Relaxed structures: Co

Films of Co with (111) faces were cut to different thicknesses. Each has the bulk's composition, and bare surfaces. The in-plane lattice was held at the bulk's, and all atoms relaxed.

The (111) surface of Co (Fm-3m), 14.0 Å film, spin-polarized, relaxed in PBEsol (VASP):
7
Lattice="2.4487 0 0 -1.2244 2.1207 0 0 0 25.0004" pbc="T T F"
Co 1.224 0.707 6.546
Co 0 1.414 8.483
Co 0 0 10.511
Co 1.224 0.707 12.5
Co 0 1.414 14.49
Co 0 0 16.517
Co 1.224 0.707 18.455

The (111) surface of Co (Fm-3m), 18.0 Å film, spin-polarized, relaxed in PBEsol (VASP):
9
Lattice="2.4487 0 0 -1.2244 2.1207 0 0 0 29.0006" pbc="T T F"
Co 1.224 0.707 6.547
Co 0 1.414 8.484
Co 0 0 10.514
Co 1.224 0.707 12.5
Co 0 1.414 14.5
Co 0 0 16.501
Co 1.224 0.707 18.486
Co 0 1.414 20.517
Co 0 0 22.453
